Relaxed structures from a DFT study of β-Ga2O3 (C2/m) with F on 5.56% of the O sites (3.2×10²¹ cm⁻³); periodic array of neutral dopants, site beside 3 Ga (1 of them tetrahedral), at the undoped r2SCAN lattice

They can include metastable forms, forms that only their symmetry keeps from distorting, and reference structures, such as a clean host or a free molecule. Many lattices were held, and may come from another functional.

A doped cell (1 F, 12 Ga and 17 O atoms), relaxed in r2SCAN on the undoped crystal's lattice:
30
Lattice="-1.3886 0 5.6408 6.1282 4.5596 0.0024 -6.1282 4.5596 -0.0024" pbc="T T T"
O 2.042 3.04 0.236
O -4.105 4.542 0.376
O 2.024 6.097 0.378
Ga -2.183 7.599 1.032
Ga -2.221 1.521 1.07
Ga -2.221 4.558 1.07
O -0.313 1.505 1.392
O -0.313 4.575 1.392
O -0.297 7.599 1.395
Ga 0.66 3.04 1.476
Ga -5.428 4.552 1.697
Ga 0.701 6.087 1.699
O -2.592 3.04 2.213
O 3.527 4.542 2.196
O -2.602 6.097 2.194
F 1.221 3.04 3.327
O -4.928 4.561 3.459
O 1.2 6.078 3.461
Ga -2.11 3.04 3.979
Ga 4.04 4.561 3.968
Ga -2.089 6.078 3.966
O -1.067 1.53 4.238
O -1.067 4.55 4.238
O -1.083 7.599 4.262
Ga 0.821 7.599 4.608
Ga 0.797 4.655 4.678
Ga -5.331 5.984 4.676
O -3.418 3.04 5.314
O 2.692 4.55 5.273
O -3.436 6.089 5.27

A doped cell (1 F, 12 Ga and 17 O atoms), relaxed in r2SCAN on the undoped crystal's lattice:
30
Lattice="-1.3886 0 5.6408 6.1282 4.5596 0.0024 -6.1282 4.5596 -0.0024" pbc="T T T"
O -4.082 4.564 0.311
O 2.046 6.075 0.313
F 1.914 3.04 0.474
Ga -2.231 1.51 1.056
Ga -2.231 4.57 1.056
Ga -2.11 7.599 1.085
O -0.321 1.487 1.372
O -0.321 4.593 1.372
O -0.245 7.599 1.361
Ga -5.389 4.563 1.63
Ga 0.739 6.076 1.633
Ga 0.513 3.04 1.813
O -2.532 3.04 2.212
O 3.525 4.535 2.204
O -2.603 6.104 2.202
O -4.882 4.529 3.391
O 1.247 6.11 3.394
O 1.13 3.04 3.528
Ga -2.088 3.04 4.004
Ga 4.017 4.549 3.986
Ga -2.111 6.09 3.984
O -1.074 7.599 4.239
O -1.08 1.504 4.275
O -1.08 4.576 4.275
Ga 0.833 4.654 4.527
Ga -5.296 5.985 4.524
Ga 0.837 7.599 4.568
O -3.421 3.04 5.304
O 2.662 4.507 5.306
O -3.467 6.132 5.304
